Computed properties of Mo2Nb3C2N3 (Amm2)

Mo2Nb3C2N3 was derived from Ta2Nb3C2N3 (Amm2; itself made from NbN by substitution) by replacing Ta by Mo.

Method
The geometry is from PBE (VASP, 520 eV cutoff) under symmetry constraints. Values from the machine-learned potential SevenNet-0 follow a separate relaxation.

Computing times, on virtual CPUs of a shared server
Method | k-points | One run
PBE (VASP) | 11×10×10 | 2.6 min on 8 CPUs
SevenNet-0 | n/a | under 1 s on 1 CPU
One run is the wall time to compute the 10-atom cell from scratch, at fixed geometry with those k-points, plus any analysis of its bands, orbitals and charges, which differs between methods.

The density of states is a broadened average over interpolated bands, and can be 20% or more from the value at the Fermi level itself. The formation energy's elemental references include diamond-cubic C.

Structure
The crystal is orthorhombic (Amm2). Its primitive cell in extended XYZ format, in Å:
10
Lattice="-2.8519 0 0 0 2.9456 0 0 -1.4728 -12.807" pbc="T T T"
C 0 1.473 -11.163
C 0 0 -3.306
N 0 0 -8.554
N 0 1.473 -5.969
N 0 1.473 -0.874
Nb -1.426 1.473 -9.429
Nb -1.426 0 -6.835
Nb -1.426 1.473 -4.223
Mo -1.426 0 -12.002
Mo -1.426 0 -1.681

Properties
Formation energy (eV/atom): PBE gives −0.708, SevenNet-0 gives −0.515
Volume per atom (Å³): PBE gives 10.76, SevenNet-0 gives 10.96
Bulk modulus (GPa): SevenNet-0 gives 281
Density of states at E_F (states/eV per atom): PBE gives 0.17

It has no band gap in PBE, and the states at the Fermi level are mainly Nb d and Mo d.

Stability
At 0 K, SevenNet-0 finds no imaginary vibration in a supercell of 40 atoms.